Relaxed structures: Fe4Co

Films of Fe4Co were cut with (001) or (010) faces. Each has the bulk's composition, and bare surfaces. Indices refer to the conventional cell of the ordered crystal (Fmmm). On the cubic axes of the simpler crystal in which Fe and Co aren't told apart, (001) is of the type {110} and (010) is of the type {110}. The in-plane lattice was held at the bulk's, and all atoms relaxed.

Fe4Co (Fmmm), spin-polarized, relaxed in r2SCAN:
{"group": "Fmmm", "cell": {"a": 2.852, "b": 4.031, "c": 20.074}, "sites": [["Co", "4a", 0, 0, 0], ["Fe", "8i", 0, 0, 0.1997], ["Fe", "8i", 0, 0, 0.4015]]}

Fe4Co (Fmmm), spin-polarized, relaxed in r2SCAN+rVV10:
{"group": "Fmmm", "cell": {"a": 2.842, "b": 4.019, "c": 20.013}, "sites": [["Co", "4a", 0, 0, 0], ["Fe", "8i", 0, 0, 0.1997], ["Fe", "8i", 0, 0, 0.4015]]}

The (001) surface of Fe4Co (Fmmm), 9.9 Å film, spin-polarized, relaxed in r2SCAN:
5
Lattice="2.4695 0.0043 0 -0.8258 2.3273 0 0 0 20.9152" pbc="T T F"
Fe 0.822 1.166 6.462
Fe 0 0 8.478
Co 0.822 1.166 10.458
Fe 0 0 12.437
Fe 0.822 1.166 14.453

The (001) surface of Fe4Co (Fmmm), 9.9 Å film, spin-polarized, relaxed in PBEsol:
5
Lattice="2.4198 0 0 -0.8132 2.2791 0 0 0 20.9152" pbc="T T F"
Fe 0.803 1.14 6.51
Fe 0 0 8.48
Co 0.803 1.14 10.458
Fe 0 0 12.435
Fe 0.803 1.14 14.405

The (001) surface of Fe4Co (Fmmm), 9.9 Å film, spin-polarized, relaxed in r2SCAN+rVV10:
5
Lattice="2.4611 0.0038 0 -0.8234 2.3192 0 0 0 20.9152" pbc="T T F"
Fe 0.819 1.162 6.471
Fe 0 0 8.483
Co 0.819 1.162 10.458
Fe 0 0 12.432
Fe 0.819 1.162 14.444

The (010) surface of Fe4Co (Fmmm), 7.9 Å film, spin-polarized, relaxed in r2SCAN:
20
Lattice="10.14 -0.0126 0 -0.3978 2.8249 0 0 0 18.9332" pbc="T T F"
Fe 1.935 0.272 6.425
Fe 7.807 2.54 6.425
Fe 5.977 0.842 6.451
Fe 3.765 1.971 6.451
Co -0.199 1.412 6.579
Fe 3.973 0.56 8.447
Fe 5.769 2.253 8.447
Co 0 0 8.472
Fe 7.974 1.123 8.451
Fe 1.769 1.69 8.451
Fe 1.968 0.277 10.482
Fe 5.968 0.84 10.486
Co -0.199 1.412 10.461
Fe 3.774 1.972 10.486
Fe 7.775 2.535 10.482
Co 0 0 12.354
Fe 3.964 0.558 12.482
Fe 8.006 1.127 12.508
Fe 1.736 1.685 12.508
Fe 5.778 2.254 12.482

The (010) surface of Fe4Co (Fmmm), 7.9 Å film, spin-polarized, relaxed in r2SCAN+rVV10:
20
Lattice="10.1069 -0.0119 0 -0.3963 2.8145 0 0 0 18.9332" pbc="T T F"
Fe 1.929 0.272 6.428
Fe 7.782 2.531 6.428
Fe 5.958 0.839 6.453
Fe 3.753 1.964 6.453
Co -0.198 1.407 6.583
Fe 3.96 0.558 8.449
Fe 5.751 2.245 8.449
Co 0 0 8.474
Fe 7.947 1.119 8.454
Fe 1.763 1.683 8.454
Fe 1.962 0.276 10.479
Fe 5.949 0.838 10.484
Co -0.198 1.407 10.459
Fe 3.762 1.965 10.484
Fe 7.749 2.526 10.479
Co 0 0 12.35
Fe 3.951 0.556 12.48
Fe 7.98 1.124 12.505
Fe 1.731 1.679 12.505
Fe 5.759 2.246 12.48
